Relaxed structures: Sn2Ge2SSe3

In Sn2Ge2SSe3 at 2 GPa, every Ge atom was replaced by Cd or Pb. Each began in the structure of Sn2Ge2SSe3, and the atoms and the lattice relaxed at 2 GPa within its symmetry.

Sn2Ge2SSe3 (Pm), at 2 GPa, relaxed in rev-vdW-DF2 (VASP):
{"group": "Pm", "cell": {"a": 4.344, "b": 3.952, "c": 10.922, "beta": 90.11}, "sites": [["Ge", "1a", 0.6442, 0, 0.6205], ["Ge", "1b", 0.1046, 0.5, 0.867], ["S", "1b", 0.9961, 0.5, 0.6499], ["Se", "1a", 0.4964, 0, 0.8503], ["Se", "1a", 0.9709, 0, 0.3626], ["Se", "1b", 0.4675, 0.5, 0.1449], ["Sn", "1a", 0.9095, 0, 0.1068], ["Sn", "1b", 0.4108, 0.5, 0.3979]]}

Sn2Cd2SSe3 (Pm), at 2 GPa, relaxed in rev-vdW-DF2 (VASP):
{"group": "Pm", "cell": {"a": 4.11, "b": 4.113, "c": 11.345, "beta": 90.05}, "sites": [["Cd", "1a", 0.7944, 0, 0.3719], ["Cd", "1b", 0.2483, 0.5, 0.1344], ["S", "1b", 0.2449, 0.5, 0.37], ["Se", "1a", 0.7394, 0, 0.6131], ["Se", "1a", 0.7405, 0, 0.1346], ["Se", "1b", 0.2419, 0.5, 0.8847], ["Sn", "1a", 0.7447, 0, 0.8807], ["Sn", "1b", 0.246, 0.5, 0.6105]]}

Sn2Pb2SSe3 (Pm), at 2 GPa, relaxed in rev-vdW-DF2 (VASP):
{"group": "Pm", "cell": {"a": 4.267, "b": 4.238, "c": 11.542, "beta": 90.37}, "sites": [["Pb", "1a", 0.591, 0, 0.3812], ["Pb", "1b", 0.0584, 0.5, 0.1263], ["S", "1b", 0.0407, 0.5, 0.3621], ["Se", "1a", 0.5379, 0, 0.1355], ["Se", "1a", 0.973, 0, 0.6395], ["Se", "1b", 0.4738, 0.5, 0.8575], ["Sn", "1a", 0.9155, 0, 0.878], ["Sn", "1b", 0.4097, 0.5, 0.62]]}
